Crystal record: TiCo2Al3 (P4/mmm)

The starting structure is a calculated one from the Alexandria database (agm005772352).

r2SCAN: meta-GGA DFT (our DFT code), gave the structure
HSE06: hybrid DFT (our DFT code), relaxed for itself

Computing times, on virtual CPUs of a shared AMD EPYC server
Method | k-points | One run
r2SCAN (our DFT code) | 14×14×4 | 50 s on 1 CPU
rSCAN (VASP) | 14×14×4 | not given
OFR2 (VASP) | 14×14×4 | not given
HISS (our DFT code) | 11×11×3 | 58 s on 2 CPUs
HSE06 (our DFT code) | 11×11×3 | 56 s on 2 CPUs
One run is the wall time to compute the 6-atom cell from scratch, at fixed geometry with those k-points, plus any analysis of its bands, orbitals and charges, which differs between methods.

The properties listed below are for a state with no moment on Co. The plasma energy is the unscreened one, from the bands' slopes on the Fermi surface, which was sampled on a fine grid of its own, and not on the k-mesh. It is not the plasmon's energy, which is shifted by transitions between bands. Among metals that have been measured, Drude fits to optical data mostly come within 10% of such values for simple and noble metals. They are up to about 40% lower for transition metals and their compounds, and lower still for strongly correlated ones. The mean over directions is a root mean square. The resistivity is only the part that phonons cause in a perfect, ordered crystal, by the Boltzmann equation with harmonic phonons and no thermal expansion. In tests, half of 74 compounds measured 1.1 to 2 times r2SCAN's value, or 1.2 to 2.1 times PBEsol's, in part from their defects. A quarter measured more, carbides often several times as much, and a few about a third less than was computed. The mean over directions is the inverse of the mean conductivity, and is near a polycrystal's value. HSE06 tends to make a metal's bands too wide and its moments too large, so a GGA is often nearer to measurement.

Formation energy (eV/atom): r2SCAN gives −0.501, HSE06 gives −0.432
Volume per atom (Å³): r2SCAN gives 12.82, HSE06 gives 12.69
Resistivity from phonons at 300 K (mean over directions), in μΩ cm: r2SCAN gives 14.0
Drude plasma energy (mean over directions), in eV: r2SCAN gives 3.69

It has no band gap in r2SCAN, and the states at the Fermi level are mainly Co d and Ti d. It has none in HISS or HSE06 either. The force field EAM has no result, as it relaxes the crystal to another structure.

At 0 K, r2SCAN finds no imaginary vibration in a supercell of 300 atoms.

The crystal is tetragonal (P4/mmm). Its primitive cell in extended XYZ format, in Å:
6
Lattice="2.8095 0 0 0 2.8095 0 0 0 9.7409" pbc="T T T"
Al 1.405 1.405 4.87
Al 1.405 1.405 2.008
Al 1.405 1.405 7.733
Ti 0 0 0
Co 0 0 3.44
Co 0 0 6.301